Relaxed structures: Cr2Ta2C3

One point defect at a time was put into Cr2Ta2C3: Cr interstitial; He interstitial. The perfect cell has 35 atoms. Its lattice was held, and the atoms relaxed.

A neutral Cr interstitial in Cr2Ta2C3 (P-1), 35-atom cell, relaxed in r2SCAN:
{"group": "P-1", "cell": {"a": 6.868, "b": 7.482, "c": 7.934, "alpha": 80.61, "beta": 70.15, "gamma": 87.0}, "sites": [["C", "1h", 0.5, 0.5, 0.5], ["C", "2i", 0.0634, 0.5466, 0.7967], ["C", "2i", 0.0966, 0.0977, 0.099], ["C", "2i", 0.1396, 0.6588, 0.4069], ["C", "2i", 0.2645, 0.7361, 0.9991], ["C", "2i", 0.2973, 0.2988, 0.3007], ["C", "2i", 0.3406, 0.862, 0.5963], ["C", "2i", 0.4589, 0.939, 0.2017], ["Cr", "1e", 0.5, 0.5, 0], ["Cr", "2i", 0.0138, 0.3305, 0.9869], ["Cr", "2i", 0.1798, 0.8654, 0.2117], ["Cr", "2i", 0.1975, 0.531, 0.2038], ["Cr", "2i", 0.383, 0.0705, 0.4098], ["Cr", "2i", 0.4179, 0.7316, 0.3885], ["Ta", "2i", 0.0192, 0.8045, 0.634], ["Ta", "2i", 0.1835, 0.3976, 0.5625], ["Ta", "2i", 0.2197, 0.9989, 0.8333], ["Ta", "2i", 0.3772, 0.6101, 0.7476], ["Ta", "2i", 0.4108, 0.1812, 0.0419]]}

A neutral Cr interstitial in Cr2Ta2C3 (P-1), 35-atom cell, relaxed in PBEsol (doubtful: it relaxed to a cell whose proportions differ from the given one's by over 8%):
{"group": "P-1", "cell": {"a": 6.834, "b": 7.453, "c": 7.886, "alpha": 80.7, "beta": 70.11, "gamma": 87.21}, "sites": [["C", "1h", 0.5, 0.5, 0.5], ["C", "2i", 0.0624, 0.5468, 0.7971], ["C", "2i", 0.0965, 0.0973, 0.099], ["C", "2i", 0.1401, 0.6586, 0.4068], ["C", "2i", 0.2633, 0.736, 0], ["C", "2i", 0.2982, 0.2991, 0.2999], ["C", "2i", 0.3416, 0.8615, 0.5956], ["C", "2i", 0.4574, 0.9395, 0.2025], ["Cr", "1e", 0.5, 0.5, 0], ["Cr", "2i", 0.0162, 0.3297, 0.9864], ["Cr", "2i", 0.1781, 0.8663, 0.2125], ["Cr", "2i", 0.1984, 0.5304, 0.2038], ["Cr", "2i", 0.3817, 0.071, 0.4103], ["Cr", "2i", 0.419, 0.7305, 0.3876], ["Ta", "2i", 0.0194, 0.8039, 0.6346], ["Ta", "2i", 0.1833, 0.3982, 0.5623], ["Ta", "2i", 0.2209, 0.9975, 0.8339], ["Ta", "2i", 0.3766, 0.6102, 0.7481], ["Ta", "2i", 0.4118, 0.1812, 0.0412]]}

A neutral He interstitial in Cr2Ta2C3 (P-1), 35-atom cell, relaxed in r2SCAN:
36
Lattice="-5.1631 4.5285 0.0128 -3.463 -4.5285 -4.8455 -1.7001 -6.0381 4.8584" pbc="T T T"
Ta -4.917 -3.071 -3.985
C -6.438 -1.545 -3.592
Cr -7.639 -3.033 -3.168
Cr -7.633 -0.035 -3.173
He -4.883 -6.077 -2.217
Cr -6.305 -4.452 -1.604
Cr -6.234 -1.533 -1.625
Cr -6.234 1.443 -1.642
C -2.279 -1.561 -1.262
C -7.409 -6.076 -1.214
C -7.438 -3.033 -1.177
C -7.421 -0.037 -1.193
Ta -8.962 -4.564 -0.777
Ta -3.803 -3.074 -0.795
Ta -3.804 -0.042 -0.776
Ta -3.685 -6.071 -0.581
C -5.204 -7.589 0.006
C -5.206 -4.568 0.009
C -5.193 -1.553 0.046
C -0.025 -0.03 -0.003
C -5.186 1.456 0.005
Ta -1.45 -1.554 0.623
Ta -6.616 -6.084 0.802
Ta -6.598 -0.022 0.848
Ta -6.596 -3.07 0.864
C -2.945 -6.081 1.314
C -8.14 -4.58 1.258
C -2.952 -3.057 1.265
C -2.965 -0.042 1.263
Cr -4.176 -7.623 1.679
Cr -4.191 -4.564 1.695
Cr -4.115 -1.562 1.688
Cr -2.776 -6.072 3.213
Cr -2.839 -3.187 3.25
C -3.992 -4.596 3.667
Ta -5.484 -3.055 4.083

A neutral He interstitial in Cr2Ta2C3 (P-1), 35-atom cell, relaxed in PBEsol (doubtful: it relaxed to a cell whose proportions differ from the given one's by over 8%):
36
Lattice="-5.1428 4.5004 0.0025 -3.4592 -4.5007 -4.8295 -1.6839 -6.0008 4.8318" pbc="T T T"
Ta -4.915 -3.049 -3.987
C -6.432 -1.537 -3.584
Cr -7.624 -3.026 -3.167
Cr -7.621 -0.032 -3.171
He -4.797 -6.043 -2.264
Cr -6.262 -4.447 -1.605
Cr -6.204 -1.527 -1.629
Cr -6.203 1.436 -1.646
C -2.271 -1.55 -1.267
C -7.378 -6.04 -1.215
C -7.4 -3.021 -1.19
C -7.389 -0.038 -1.204
Ta -8.921 -4.538 -0.785
Ta -3.782 -3.054 -0.787
Ta -3.786 -0.042 -0.776
Ta -3.685 -6.035 -0.601
C -5.186 -7.544 0.006
C -5.187 -4.54 0.013
C -5.174 -1.545 0.034
C -0.03 -0.028 0.001
C -5.17 1.449 -0.002
Ta -1.458 -1.542 0.623
Ta -6.597 -6.047 0.795
Ta -6.579 -3.048 0.84
Ta -6.578 -0.027 0.824
C -8.114 -4.551 1.237
C -2.942 -6.041 1.301
C -2.951 -3.042 1.253
C -2.964 -0.04 1.251
Cr -4.163 -7.567 1.661
Cr -4.176 -4.536 1.678
Cr -4.115 -1.552 1.676
Cr -2.752 -6.032 3.195
Cr -2.805 -3.145 3.231
C -3.961 -4.559 3.64
Ta -5.456 -3.034 4.058
